Relaxed structures: Cu2ZnSnSe4

A uniaxial stress strained Cu2ZnSnSe4 along [100]. Positive strain is tensile. The atoms and the rest of the lattice relaxed, so that the only stress is the imposed one.

Cu2ZnSnSe4 (I-42m), -1.6% uniaxial strain along [100], relaxed in r2SCAN (VASP):
{"group": "I222", "cell": {"a": 5.6, "b": 5.727, "c": 11.489}, "sites": [["Cu", "4j", 0, 0.5, 0.2505], ["Se", "8k", 0.2405, 0.2416, 0.866], ["Sn", "2c", 0, 0, 0.5], ["Zn", "2a", 0, 0, 0]]}

Cu2ZnSnSe4 (I-42m), -1.6% uniaxial strain along [100], relaxed in PBE (VASP):
{"group": "I222", "cell": {"a": 5.676, "b": 5.805, "c": 11.601}, "sites": [["Cu", "4j", 0, 0.5, 0.2505], ["Se", "8k", 0.2403, 0.2413, 0.8651], ["Sn", "2c", 0, 0, 0.5], ["Zn", "2a", 0, 0, 0]]}

Cu2ZnSnSe4 (I-42m), -0.8% uniaxial strain along [100], relaxed in r2SCAN (VASP):
{"group": "I222", "cell": {"a": 5.645, "b": 5.709, "c": 11.454}, "sites": [["Cu", "4j", 0, 0.5, 0.2503], ["Se", "8k", 0.2408, 0.2414, 0.8659], ["Sn", "2c", 0, 0, 0.5], ["Zn", "2a", 0, 0, 0]]}

Cu2ZnSnSe4 (I-42m), -0.8% uniaxial strain along [100], relaxed in PBE (VASP):
{"group": "I222", "cell": {"a": 5.722, "b": 5.787, "c": 11.566}, "sites": [["Cu", "4j", 0, 0.5, 0.2502], ["Se", "8k", 0.2406, 0.2411, 0.865], ["Sn", "2c", 0, 0, 0.5], ["Zn", "2a", 0, 0, 0]]}

Cu2ZnSnSe4 (I-42m), +0.8% uniaxial strain along [100], relaxed in r2SCAN (VASP):
{"group": "I222", "cell": {"a": 5.672, "b": 5.736, "c": 11.387}, "sites": [["Cu", "4j", 0, 0.5, 0.2503], ["Se", "8k", 0.241, 0.2416, 0.1343], ["Sn", "2c", 0, 0, 0.5], ["Zn", "2a", 0, 0, 0]]}

Cu2ZnSnSe4 (I-42m), +0.8% uniaxial strain along [100], relaxed in PBE (VASP):
{"group": "I222", "cell": {"a": 5.75, "b": 5.815, "c": 11.499}, "sites": [["Cu", "4j", 0, 0.5, 0.2502], ["Se", "8k", 0.2408, 0.2413, 0.1352], ["Sn", "2c", 0, 0, 0.5], ["Zn", "2a", 0, 0, 0]]}

Cu2ZnSnSe4 (I-42m), +1.6% uniaxial strain along [100], relaxed in r2SCAN (VASP):
{"group": "I222", "cell": {"a": 5.654, "b": 5.782, "c": 11.355}, "sites": [["Cu", "4j", 0, 0.5, 0.2506], ["Se", "8k", 0.2408, 0.2419, 0.1344], ["Sn", "2c", 0, 0, 0.5], ["Zn", "2a", 0, 0, 0]]}

Cu2ZnSnSe4 (I-42m), +1.6% uniaxial strain along [100], relaxed in PBE (VASP):
{"group": "I222", "cell": {"a": 5.733, "b": 5.861, "c": 11.465}, "sites": [["Cu", "4j", 0, 0.5, 0.2504], ["Se", "8k", 0.2407, 0.2416, 0.1353], ["Sn", "2c", 0, 0, 0.5], ["Zn", "2a", 0, 0, 0]]}

Cu2ZnSnSe4 (I-42m), +1.6% uniaxial strain along [100], other dimensions held, relaxed in r2SCAN (VASP):
{"group": "I222", "cell": {"a": 5.691, "b": 5.782, "c": 11.421}, "sites": [["Cu", "4j", 0, 0.5, 0.2505], ["Se", "8k", 0.2412, 0.242, 0.1342], ["Sn", "2c", 0, 0, 0.5], ["Zn", "2a", 0, 0, 0]]}

Cu2ZnSnSe4 (I-42m), +1.6% uniaxial strain along [100], other dimensions held, relaxed in PBE (VASP):
{"group": "I222", "cell": {"a": 5.768, "b": 5.861, "c": 11.532}, "sites": [["Cu", "4j", 0, 0.5, 0.2503], ["Se", "8k", 0.241, 0.2417, 0.1352], ["Sn", "2c", 0, 0, 0.5], ["Zn", "2a", 0, 0, 0]]}
